Relaxed structures: ZnAl2Se4

A uniaxial stress strained ZnAl2Se4 along [001]. Positive strain is tensile. The atoms and the rest of the lattice relaxed, so that the only stress is the imposed one.

ZnAl2Se4 (I-4), relaxed in PBE (our DFT code):
{"group": "I-4", "cell": {"a": 5.627, "c": 10.983}, "sites": [["Al", "2b", 0, 0, 0.5], ["Al", "2d", 0, 0.5, 0.75], ["Se", "8g", 0.2373, 0.2517, 0.368], ["Zn", "2a", 0, 0, 0]]}

ZnAl2Se4 (I-4), -1% uniaxial strain along [001], relaxed in PBE (our DFT code):
{"group": "I-4", "cell": {"a": 5.647, "c": 10.873}, "sites": [["Al", "2b", 0, 0, 0.5], ["Al", "2d", 0, 0.5, 0.75], ["Se", "8g", 0.2373, 0.2517, 0.3676], ["Zn", "2a", 0, 0, 0]]}

ZnAl2Se4 (I-4), -1% uniaxial strain along [001], relaxed in r2SCAN (our DFT code):
{"group": "I-4", "cell": {"a": 5.592, "c": 10.795}, "sites": [["Al", "2b", 0, 0, 0.5], ["Al", "2d", 0, 0.5, 0.75], ["Se", "8g", 0.2386, 0.2512, 0.3684], ["Zn", "2a", 0, 0, 0]]}

ZnAl2Se4 (I-4), -2% uniaxial strain along [001], relaxed in PBE (our DFT code):
{"group": "I-4", "cell": {"a": 5.668, "c": 10.763}, "sites": [["Al", "2b", 0, 0, 0.5], ["Al", "2d", 0, 0.5, 0.75], ["Se", "8g", 0.2374, 0.2516, 0.3673], ["Zn", "2a", 0, 0, 0]]}

ZnAl2Se4 (I-4), -2% uniaxial strain along [001], relaxed in r2SCAN (our DFT code):
{"group": "I-4", "cell": {"a": 5.614, "c": 10.686}, "sites": [["Al", "2b", 0, 0, 0.5], ["Al", "2d", 0, 0.5, 0.75], ["Se", "8g", 0.2386, 0.2511, 0.3681], ["Zn", "2a", 0, 0, 0]]}

ZnAl2Se4 (I-4), -3% uniaxial strain along [001], relaxed in PBE (our DFT code):
{"group": "I-4", "cell": {"a": 5.689, "c": 10.653}, "sites": [["Al", "2b", 0, 0, 0.5], ["Al", "2d", 0, 0.5, 0.75], ["Se", "8g", 0.2374, 0.2514, 0.3669], ["Zn", "2a", 0, 0, 0]]}

ZnAl2Se4 (I-4), -3% uniaxial strain along [001], relaxed in r2SCAN (our DFT code):
{"group": "I-4", "cell": {"a": 5.636, "c": 10.577}, "sites": [["Al", "2b", 0, 0, 0.5], ["Al", "2d", 0, 0.5, 0.75], ["Se", "8g", 0.2387, 0.2509, 0.3678], ["Zn", "2a", 0, 0, 0]]}

ZnAl2Se4 (I-4), -3% uniaxial strain along [001], relaxed in LDA (CP2K):
{"group": "I-4", "cell": {"a": 5.523, "c": 10.427}, "sites": [["Al", "2b", 0, 0, 0.5], ["Al", "2d", 0, 0.5, 0.75], ["Se", "8g", 0.2325, 0.2597, 0.3647], ["Zn", "2a", 0, 0, 0]]}

ZnAl2Se4 (I-4), -3% uniaxial strain along [001], other dimensions held, relaxed in PBE (our DFT code):
{"group": "I-4", "cell": {"a": 5.627, "c": 10.653}, "sites": [["Al", "2b", 0, 0, 0.5], ["Al", "2d", 0, 0.5, 0.75], ["Se", "8g", 0.235, 0.2544, 0.3661], ["Zn", "2a", 0, 0, 0]]}

ZnAl2Se4 (I-4), -3% uniaxial strain along [001], other dimensions held, relaxed in r2SCAN (our DFT code):
{"group": "I-4", "cell": {"a": 5.572, "c": 10.577}, "sites": [["Al", "2b", 0, 0, 0.5], ["Al", "2d", 0, 0.5, 0.75], ["Se", "8g", 0.2364, 0.2539, 0.3669], ["Zn", "2a", 0, 0, 0]]}
